Relaxed structures: Zr2Ag

In Zr2Ag, every Ag atom was replaced by Zn or Cd. Each began in the structure of Zr2Ag, and the atoms and the lattice relaxed within its symmetry.

Zr2Zn (I4/mmm), relaxed in PBEsol (VASP):
{"group": "I4/mmm", "cell": {"a": 3.257, "c": 11.15}, "sites": [["Zn", "2a", 0, 0, 0], ["Zr", "4e", 0, 0, 0.344]]}

Zr2Cd (I4/mmm), relaxed in PBEsol (VASP):
{"group": "I4/mmm", "cell": {"a": 3.034, "c": 13.928}, "sites": [["Cd", "2a", 0, 0, 0], ["Zr", "4e", 0, 0, 0.3316]]}

Zr2Cd (I4/mmm), held on the lattice of Zr2Ag, relaxed in PBEsol (VASP):
{"group": "I4/mmm", "cell": {"a": 3.204, "c": 12.014}, "sites": [["Cd", "2a", 0, 0, 0], ["Zr", "4e", 0, 0, 0.3356]]}
